Crystal record: CuFe2Sb2O8 (P-1)

The starting structure is that of Cu3As2O8 (P-1), with the Cu on one of its sites replaced by Fe, and As replaced by Sb.

Method
VASP relaxed the atoms and the lattice in PBE+U, with PBE PAW potentials (O, Fe_pv, Cu, Sb), a 520 eV cutoff, Gaussian smearing of 0.05 eV, U = 5.3 eV on Fe d and 5×4×2 k-points along the computed cell's own vectors. r2SCAN was run once at that geometry, with no U, from the same starting spins. The spins are collinear and spin–orbit coupling is left out, so no moment has an orbital part. An atom's moment is the part within a sphere round it, so the atoms' moments needn't add up to the cell's. In a test, such moments on V to Ni lay typically 0.2 to 0.4 μB from measured ordered moments. In a test, a search of spin orders like the one below ended with antiparallel spins for three in four known antiferromagnets, and with parallel ones for seven in eight ferromagnets.

Computing times, on virtual CPUs of a shared Intel Xeon server
Method | k-points | Work | Runs | Total CPU time
PBE+U (VASP) | 5×4×2 | 1 cell of 26 atoms, relaxed | 9 | 23 h
r2SCAN (VASP) | 5×4×2 | 1 cell of 26 atoms, fixed geometry | 1 | 10 h
A total includes any relaxation, mostly from another method's geometry, and further runs for band edges, spin states, other properties or references, whose cells and meshes can differ.

The atoms moved far, or the cell changed much in shape, as it relaxed. So its bonds may not be those of the starting structure. The PBE+U formation energy is against the pure elements, each relaxed by the same method but with no U on Fe. It includes the fitted corrections of Wang et al. (2021) that the Materials Project uses: −0.687 eV for each O and −2.256 eV for each Fe. In a test on known compounds, such values lay typically 0.05 eV per atom from measured enthalpies, and over 0.18 in one case of ten. It doesn't show whether the crystal is stable against other compounds.

Structure
The crystal is triclinic (P-1). Its 26-atom cell in fractional coordinates:
a, b, c = 5.439, 6.326, 10.742 Å; α, β, γ = 87.7°, 82.99°, 67.67°
O 0.6945 0.0543 0.1935
O 0.3055 0.9457 0.3065
O 0.7382 0.8428 0.4594
O 0.2618 0.1572 0.0406
O 0.2688 0.736 0.0688
O 0.2238 0.4313 0.3189
O 0.7762 0.5687 0.1811
O 0.7312 0.264 0.4312
O 0.6945 0.0543 0.6935
O 0.3055 0.9457 0.8065
O 0.7382 0.8428 0.9594
O 0.2618 0.1572 0.5406
O 0.2688 0.736 0.5688
O 0.2238 0.4313 0.8189
O 0.7762 0.5687 0.6811
O 0.7312 0.264 0.9312
Fe 0.1822 0.4681 0.1299
Fe 0.8178 0.5319 0.3701
Fe 0.1822 0.4681 0.6299
Fe 0.8178 0.5319 0.8701
Cu 0 0 0
Cu 0 0 0.5
Sb 0.4901 0.1407 0.3648
Sb 0.5099 0.8593 0.1352
Sb 0.4901 0.1407 0.8648
Sb 0.5099 0.8593 0.6352

Spin moments in μB, in the same order of atoms:
PBE+U: −0.01 0.01 0.05 −0.05 −0.06 0.00 0.00 0.06 0.01 −0.01 −0.05 0.05 0.06 0.00 0.00 −0.06 3.71 −3.71 −3.71 3.71 −0.59 0.59 −0.01 0.01 0.01 −0.01
r2SCAN: −0.01 0.01 0.00 0.00 0.02 0.00 0.00 −0.02 0.01 −0.01 0.00 0.00 −0.02 0.00 0.00 0.02 3.66 −3.66 −3.66 3.66 −0.52 0.52 −0.01 0.01 0.01 −0.01

Results
Property | Method and value
Net spin moment of the 26-atom cell | PBE+U gives 0.00 μB, r2SCAN gives 0.00 μB
Formation energy | PBE+U gives −1.595 eV/atom
Volume | PBE+U gives 13.05 Å³ per atom

In PBE+U the state given has antiparallel spins that cancel, and a gap at the computed k-points. Its spins started with sizes of 5 μB on Fe and 1 μB on Cu. The cell was doubled to hold this order. The crystal was first relaxed from a start with parallel spins, and two other patterns of signs were then tried at that geometry. The lower lay 23 meV per atom of Cu or Fe below the first state, so it was relaxed in its turn and is the one given. The first had parallel spins, with a net moment of 18.00 μB for this cell. An order that wasn't tried may lie lower. The relaxation kept the symmetry of the atoms and their starting spins. Any distortions of under 0.02 Å were then averaged out.